Relaxed structures: SnPtS3Se

In SnPtS3Se, every Pt atom was replaced by Ge or W. Each began in the structure of SnPtS3Se, and the atoms and the lattice relaxed within its symmetry.

SnGeS3Se (Ima2), relaxed in PBEsol (GPAW):
{"group": "Ima2", "cell": {"a": 7.497, "b": 10.115, "c": 6.969}, "sites": [["Ge", "4b", 0.25, 0.7492, 0.5001], ["S", "4b", 0.25, 0.5108, 0.0081], ["S", "8c", 0.0231, 0.7467, 0.2523], ["Se", "4b", 0.25, 0.0033, 0.9823], ["Sn", "4a", 0, 0, 0.2549]]}

SnWS3Se (Ima2), unstable to distortion according to a learned potential, relaxed in PBEsol (GPAW):
{"group": "Ima2", "cell": {"a": 7.863, "b": 10.806, "c": 6.608}, "sites": [["S", "4b", 0.25, 0.0333, 0.4748], ["S", "8c", 0.0267, 0.2426, 0.7452], ["Se", "4b", 0.25, 0.0165, 0.0364], ["Sn", "4a", 0, 0, 0.7497], ["W", "4b", 0.25, 0.247, 0.4988]]}

SnGeS3Se (Ima2), held on the lattice of SnPtS3Se, relaxed in r2SCAN (VASP):
{"group": "Ima2", "cell": {"a": 7.525, "b": 10.227, "c": 7.196}, "sites": [["Ge", "4b", 0.25, 0.7499, 0.9987], ["S", "4b", 0.25, 0.5125, 0.002], ["S", "8c", 0.0252, 0.7492, 0.2525], ["Se", "4b", 0.25, 0.5, 0.4895], ["Sn", "4a", 0, 0, 0.2549]]}

SnGeS3Se (Ima2), held on the lattice of SnPtS3Se, relaxed in PBEsol (GPAW):
{"group": "Ima2", "cell": {"a": 7.473, "b": 10.163, "c": 7.152}, "sites": [["Ge", "4b", 0.25, 0.7496, 0.4995], ["S", "4b", 0.25, 0.5118, 0.0044], ["S", "8c", 0.0235, 0.7477, 0.2524], ["Se", "4b", 0.25, 0.0014, 0.9864], ["Sn", "4a", 0, 0, 0.2548]]}
